Orthorhombic Mg2CdTi3Ru3Ir3 from first principles

Mg2CdTi3Ru3Ir3 was modelled from MgTiRuIr (F-43m) by replacing 33.3% of the Mg by Cd in an ordered pattern.

How was it computed?
We optimised the atoms and lattice with plane-wave r2SCAN in our DFT code, keeping the symmetry. For comparison we relaxed it with the hybrid HSE06 (our DFT code) and PBEsol (our DFT code).

Computing times, on virtual CPUs of a shared AMD EPYC server
Method | k-points | One run
r2SCAN (our DFT code) | 7×7×7 | 2.6 min on 1 CPU
PBEsol (our DFT code) | 7×7×7 | 99 s on 1 CPU
LAK (VASP) | 7×7×7 | not given
SCAN+rVV10 (VASP) | 7×7×7 | not given
HSE06 (our DFT code) | 7×7×7 | 82 s on 12 CPUs
One run is the wall time to compute the 12-atom cell from scratch, at fixed geometry with those k-points, plus any analysis of its bands, orbitals and charges, which differs between methods.

HSE06 tends to make a metal's bands too wide and its moments too large, so a GGA is often nearer to measurement. The density of states is a broadened average over interpolated bands, and can be 20% or more from the value at the Fermi level itself.

What does the calculation predict?
Property | r2SCAN | HSE06 | PBEsol
Formation energy (eV/atom) | −0.526 | −0.616 | −0.424
Volume per atom (Å³) | 14.81 | 14.66 | 14.59
Bulk modulus (GPa) | n/a | n/a | 206
Density of states within 0.4 eV of E_F (states/eV per atom) | 0.68 | 0.49 | 0.74
Shear modulus (GPa) | n/a | n/a | 85
Debye temperature from elasticity (K) | n/a | n/a | 376

It has no band gap in r2SCAN. It has none in HSE06 either.

What is known of its stability?
At 0 K, r2SCAN finds no imaginary vibration at the zone centre.

Where are the atoms?
The crystal is orthorhombic (Imm2). Its primitive cell in extended XYZ format, in Å:
12
Lattice="-2.1822 -1.2599 3.5636 -4.3935 -2.5366 -3.5872 -0.0104 -7.5748 -0.0118" pbc="T T T"
Cd -4.391 -2.535 -3.586
Mg -2.187 -3.807 -0.013
Mg -4.401 -7.566 -0.024
Ti -2.198 -1.269 -1.795
Ti -4.399 -5.046 -1.805
Ti -2.187 -6.325 1.77
Ru -4.346 -2.509 -0.876
Ru -2.193 -3.821 2.652
Ru -2.234 -6.303 -0.924
Ir -2.237 -1.291 0.846
Ir -4.345 -5.073 0.891
Ir -4.394 -7.541 -2.684